Trigonal Ta2In2C from first principles

This crystal was derived from Zr2In2C (R-3m) by replacing Zr by Ta.

Our DFT code relaxed the cell in r2SCAN, with our DFT code's soft PAW datasets, plane waves to 500 eV, Gaussian smearing of 0.1 eV. That geometry also served for RPA@r2SCAN (VASP). A copy was also relaxed with PBEsol (our DFT code) and the machine-learned potential PET-OMAD-S.

Computing times, on virtual CPUs of a shared AMD EPYC server
Method | k-points | One run
r2SCAN (our DFT code) | 14×14×14 | 86 s on 1 CPU
r2SCAN (VASP) | 14×14×14 | not given
PBEsol (our DFT code) | 14×14×14 | 53 s on 1 CPU
v2-sregTM (VASP) | 14×14×14 | not given
r2SCAN+SOC (our DFT code) | 14×14×14 | 1.7 min on 2 CPUs
HSE06 (our DFT code) | 11×11×11 | 32 s on 12 CPUs
HSEsol (our DFT code) | 11×11×11 | 33 s on 12 CPUs
RPA@r2SCAN (VASP) | n/a | not given
PET-OMAD-S | n/a | under 1 s on 1 CPU
One run is the wall time to compute the 5-atom cell from scratch, at fixed geometry with those k-points, plus any analysis of its bands, orbitals and charges, which differs between methods. The RPA's time for a cell covers about twenty starts of its program, on the primitive cell and several k-meshes, which count as one run.

The formation energy's elemental references include diamond-cubic C. The RPA's numerical error is about 5 meV per atom in a crystal with a clear gap and 15 in one without, or at times three times that, so it doesn't resolve smaller differences. The density of states is a broadened average over interpolated bands, and can be 20% or more from the value at the Fermi level itself.

The crystal is trigonal (R-3m). Its primitive cell in POSCAR format:
Ta2In2C
1.0
3.1739 0 0
-1.587 -2.7487 0
0 1.8325 -9.9943
C Ta In
1 2 2
Direct
0 0 0
0.7067 0.4134 0.12
0.2933 0.5866 0.88
0.547 0.094 0.641
0.453 0.906 0.359

Property | r2SCAN | PBEsol | RPA@r2SCAN | PET-OMAD-S
Formation energy (eV/atom) | −0.388 | −0.355 | −0.380 | −0.378
Volume per atom (Å³) | 17.44 | 17.15 | n/a | 17.11
Bulk modulus (GPa) | n/a | 144 | n/a | 134
Density of states at E_F (states/eV per atom) | 0.35 | 0.37 | n/a | n/a
Shear modulus (GPa) | n/a | 77 | n/a | 69
Debye temperature from elasticity (K) | n/a | 329 | n/a | 313

It has no band gap in r2SCAN, and the states at the Fermi level are mainly Ta d. It has none in HSE06 or HSEsol either.

At 0 K, PBEsol finds no imaginary vibration at the zone centre.